Relaxed structures: HfSSe

In HfSSe, one S atom in 8 was replaced by Cl or Te. All runs used one cell of 24 atoms, in which the atoms and the lattice relaxed.

Cl substituting for S in HfSSe (P21/m), 1 in 8, relaxed in r2SCAN+D3(BJ) (VASP):
24
Lattice="-6.2761 0 6.119 -6.4115 0 -6.113 -0.0677 -7.3463 -6.116" pbc="T T T"
Se -7.044 -6.428 -10.634
Se -5.903 -4.584 -7.686
Cl -9.05 -6.428 -7.554
S -2.731 -6.428 -7.578
Hf -4.799 -6.428 -6.097
Hf -4.766 -2.734 -6.112
Hf -11.251 -6.428 -6.033
Hf -7.959 -4.495 -6.049
S -10.106 -4.613 -4.705
S -3.769 -4.589 -4.701
Se -6.962 -6.428 -4.537
Se -6.928 -2.718 -4.514
Se -5.8 -4.613 -1.583
Se -5.836 -0.926 -1.57
S -2.624 -2.775 -1.442
S -8.968 -2.735 -1.439
Hf -7.995 -4.601 -0.057
Hf -1.651 -0.909 -0.06
Hf -4.699 -2.776 0.004
Hf -7.891 -1.015 0.067
S -10.039 -0.897 1.411
S -3.701 -0.92 1.415
Se -6.86 -2.792 1.602
Se -5.732 -0.896 4.532

Cl substituting for S in HfSSe (P21/m), 1 in 8, relaxed in PBE+D3(BJ) (VASP):
24
Lattice="-6.2317 0 6.0172 -6.3614 0 -6.0064 -0.0648 -7.294 -6.0118" pbc="T T T"
Se -6.988 -6.382 -10.397
Se -5.855 -4.552 -7.608
Cl -8.983 -6.382 -7.467
S -2.711 -6.382 -7.498
Hf -4.761 -6.382 -5.987
Hf -4.73 -2.713 -6.003
Hf -11.161 -6.382 -5.923
Hf -7.898 -4.467 -5.947
S -10.028 -4.579 -4.569
S -3.736 -4.556 -4.57
Se -6.908 -6.382 -4.399
Se -6.875 -2.697 -4.382
Se -5.754 -4.581 -1.61
Se -5.79 -0.919 -1.596
S -2.606 -2.756 -1.467
S -8.903 -2.714 -1.461
Hf -7.935 -4.568 -0.057
Hf -1.639 -0.903 -0.062
Hf -4.665 -2.758 0.008
Hf -7.833 -1.003 0.065
S -9.963 -0.891 1.443
S -3.672 -0.915 1.442
Se -6.81 -2.773 1.63
Se -5.689 -0.89 4.401

Te substituting for S in HfSSe (P21/m), 1 in 8, relaxed in r2SCAN+D3(BJ) (VASP):
24
Lattice="-6.3783 0 6.2334 -6.438 0 -6.144 -0.0298 -7.4033 -6.1887" pbc="T T T"
Se -7.006 -6.478 -10.752
Te -9.12 -6.478 -7.952
Se -5.894 -4.616 -7.697
S -2.711 -6.478 -7.567
Hf -11.253 -6.478 -6.059
Hf -4.805 -6.478 -6.127
Hf -8.048 -4.579 -6.097
Hf -4.801 -2.779 -6.125
S -10.157 -4.647 -4.709
S -3.771 -4.624 -4.742
Se -6.97 -6.478 -4.568
Se -6.947 -2.746 -4.541
Se -5.907 -4.612 -1.51
Se -5.864 -0.937 -1.508
S -2.677 -2.763 -1.369
S -9.085 -2.789 -1.324
Hf -8.047 -4.631 0.045
Hf -1.639 -0.921 0.001
Hf -4.771 -2.773 0.064
Hf -8.018 -0.974 0.092
S -3.741 -0.929 1.447
S -10.127 -0.905 1.48
Se -6.917 -2.806 1.648
Se -5.877 -0.941 4.679

Te substituting for S in HfSSe (P21/m), 1 in 8, relaxed in PBE+D3(BJ) (VASP):
24
Lattice="-6.3265 0 6.0998 -6.3905 0 -6.0172 -0.032 -7.3468 -6.0585" pbc="T T T"
Se -6.965 -6.428 -10.474
Te -9.055 -6.428 -7.837
Se -5.856 -4.582 -7.599
S -2.694 -6.428 -7.474
Hf -4.771 -6.428 -6.004
Hf -7.991 -4.545 -5.963
Hf -4.768 -2.761 -5.995
Hf -11.163 -6.428 -5.916
S -3.74 -4.591 -4.595
S -10.083 -4.606 -4.548
Se -6.912 -6.428 -4.407
Se -6.898 -2.719 -4.388
Se -5.85 -4.579 -1.543
Se -5.824 -0.929 -1.54
S -9.016 -2.759 -1.358
S -2.658 -2.751 -1.399
Hf -7.983 -4.595 0.024
Hf -1.624 -0.915 -0.017
Hf -4.736 -2.749 0.064
Hf -7.959 -0.965 0.096
S -10.051 -0.904 1.511
S -3.708 -0.919 1.463
Se -6.866 -2.791 1.67
Se -5.818 -0.931 4.516
